Relaxed structures: Co

Films of Co with (10-10) faces were cut to different thicknesses. Each has the bulk's composition, and bare surfaces. The in-plane lattice was held at the bulk's, and all atoms relaxed.

The (10-10) surface of Co (P63/mmc), 4.3 Å film, spin-polarized, relaxed in PBE (VASP):
8
Lattice="2.4909 0 0 0 8.0707 0 0 0 16.5956" pbc="T T F"
Co 0 2.018 6.694
Co 1.245 0.021 7.284
Co 1.245 4.015 7.284
Co 0 6.053 7.816
Co 1.245 2.018 8.78
Co 0 4.056 9.311
Co 0 8.05 9.311
Co 1.245 6.053 9.902

The (10-10) surface of Co (P63/mmc), 6.5 Å film, spin-polarized, relaxed in PBE (VASP):
12
Lattice="2.4909 0 0 0 8.0707 0 0 0 18.753" pbc="T T F"
Co 0 2.018 6.607
Co 1.245 0.022 7.285
Co 1.245 4.013 7.285
Co 0 6.053 7.857
Co 1.245 2.018 8.704
Co 0 0 9.376
Co 0 4.035 9.376
Co 1.245 6.053 10.049
Co 0 2.018 10.896
Co 1.245 4.058 11.468
Co 1.245 8.049 11.468
Co 0 6.053 12.146

The (10-10) surface of Co (P63/mmc), 8.6 Å film, spin-polarized, relaxed in PBE (VASP):
16
Lattice="2.4909 0 0 0 8.0707 0 0 0 20.9103" pbc="T T F"
Co 0 2.018 6.592
Co 1.245 0.01 7.292
Co 1.245 4.025 7.292
Co 0 6.053 7.885
Co 1.245 2.018 8.667
Co 0 0.011 9.378
Co 0 4.024 9.378
Co 1.245 6.053 10.044
Co 0 2.018 10.867
Co 1.245 4.046 11.533
Co 1.245 8.06 11.533
Co 0 6.053 12.243
Co 1.245 2.018 13.025
Co 0 4.045 13.619
Co 0 8.061 13.619
Co 1.245 6.053 14.319
